Relaxed structures: InAlPAs

In InAlPAs, one Al atom in 8 was replaced by Mg, Si or Pb. All runs used one cell of 32 atoms, in which the atoms and the lattice relaxed.

Mg substituting for Al in InAlPAs (Pmm2), 1 in 8, relaxed in r2SCAN (VASP):
{"group": "Fmm2", "cell": {"a": 16.342, "b": 16.451, "c": 11.616}, "sites": [["Al", "4a", 0, 0, 0.9963], ["Al", "8b", 0.25, 0.25, 0.4961], ["Al", "8c", 0, 0.248, 0.9988], ["Al", "8d", 0.2471, 0, 0.9936], ["As", "8c", 0, 0.1233, 0.1161], ["As", "8c", 0, 0.13, 0.6169], ["As", "16e", 0.2493, 0.1251, 0.6125], ["In", "16e", 0.1244, 0.1262, 0.7546], ["In", "16e", 0.1268, 0.1248, 0.2549], ["Mg", "4a", 0, 0, 0.4932], ["P", "8d", 0.1228, 0, 0.8843], ["P", "8d", 0.1328, 0, 0.3814], ["P", "16e", 0.1251, 0.2497, 0.3871]]}

Mg substituting for Al in InAlPAs (Pmm2), 1 in 8, relaxed in PBEsol (VASP):
{"group": "Fmm2", "cell": {"a": 16.328, "b": 16.426, "c": 11.578}, "sites": [["Al", "4a", 0, 0, 0.9962], ["Al", "8b", 0.25, 0.25, 0.4959], ["Al", "8c", 0, 0.2479, 0.9987], ["Al", "8d", 0.2468, 0, 0.9934], ["As", "8c", 0, 0.1232, 0.1169], ["As", "8c", 0, 0.1296, 0.617], ["As", "16e", 0.2492, 0.1251, 0.613], ["In", "16e", 0.1243, 0.1263, 0.7548], ["In", "16e", 0.1269, 0.1249, 0.255], ["Mg", "4a", 0, 0, 0.4922], ["P", "8d", 0.1227, 0, 0.8837], ["P", "8d", 0.1328, 0, 0.3811], ["P", "16e", 0.125, 0.2496, 0.3867]]}

Si substituting for Al in InAlPAs (Pmm2), 1 in 8, relaxed in r2SCAN (VASP):
{"group": "Fmm2", "cell": {"a": 16.326, "b": 16.36, "c": 11.572}, "sites": [["Al", "4a", 0, 0, 0.2543], ["Al", "8b", 0.25, 0.25, 0.254], ["Al", "8c", 0, 0.2497, 0.2544], ["Al", "8d", 0.2493, 0, 0.756], ["As", "8d", 0.1215, 0, 0.6385], ["As", "8d", 0.1259, 0, 0.1359], ["As", "16e", 0.1247, 0.2497, 0.1359], ["In", "16e", 0.1237, 0.1256, 0.4958], ["In", "16e", 0.1251, 0.1247, 0.9953], ["P", "8c", 0, 0.1235, 0.8608], ["P", "8c", 0, 0.1247, 0.3626], ["P", "16e", 0.2497, 0.125, 0.364], ["Si", "4a", 0, 0, 0.7571]]}

Si substituting for Al in InAlPAs (Pmm2), 1 in 8, relaxed in PBEsol (VASP):
{"group": "Fmm2", "cell": {"a": 16.292, "b": 16.325, "c": 11.554}, "sites": [["Al", "4a", 0, 0, 0.9954], ["Al", "8b", 0.25, 0.25, 0.4957], ["Al", "8c", 0, 0.2492, 0.4934], ["Al", "8d", 0.2491, 0, 0.496], ["As", "8c", 0, 0.1218, 0.6121], ["As", "8c", 0, 0.126, 0.1136], ["As", "16e", 0.2498, 0.1248, 0.1144], ["In", "16e", 0.1243, 0.1253, 0.2548], ["In", "16e", 0.1257, 0.1237, 0.7549], ["P", "8d", 0.1216, 0, 0.3883], ["P", "8d", 0.1255, 0, 0.8871], ["P", "16e", 0.1251, 0.2497, 0.8852], ["Si", "4a", 0, 0, 0.4946]]}

Pb substituting for Al in InAlPAs (Pmm2), 1 in 8, relaxed in r2SCAN (VASP):
{"group": "Fmm2", "cell": {"a": 16.495, "b": 16.518, "c": 11.66}, "sites": [["Al", "4a", 0, 0, 0.7469], ["Al", "8b", 0.25, 0.25, 0.2461], ["Al", "8c", 0, 0.2457, 0.7467], ["Al", "8d", 0.2442, 0, 0.7449], ["As", "8c", 0, 0.1228, 0.8663], ["As", "8c", 0, 0.1384, 0.377], ["As", "16e", 0.2488, 0.1254, 0.3615], ["In", "16e", 0.1274, 0.1263, 0.5073], ["In", "16e", 0.1275, 0.1274, 0.0013], ["P", "8d", 0.1217, 0, 0.6353], ["P", "8d", 0.1421, 0, 0.1218], ["P", "16e", 0.1255, 0.2493, 0.1382], ["Pb", "4a", 0, 0, 0.2435]]}

Pb substituting for Al in InAlPAs (Pmm2), 1 in 8, relaxed in PBEsol (VASP):
{"group": "Fmm2", "cell": {"a": 16.472, "b": 16.497, "c": 11.626}, "sites": [["Al", "4a", 0, 0, 0.7466], ["Al", "8b", 0.25, 0.25, 0.2459], ["Al", "8c", 0, 0.2458, 0.7461], ["Al", "8d", 0.2445, 0, 0.7448], ["As", "8c", 0, 0.123, 0.8667], ["As", "8c", 0, 0.138, 0.3771], ["As", "16e", 0.2487, 0.1253, 0.362], ["In", "16e", 0.1274, 0.1263, 0.5077], ["In", "16e", 0.1275, 0.1274, 0.0014], ["P", "8d", 0.1219, 0, 0.6348], ["P", "8d", 0.1409, 0, 0.122], ["P", "16e", 0.1255, 0.2492, 0.1377], ["Pb", "4a", 0, 0, 0.2441]]}
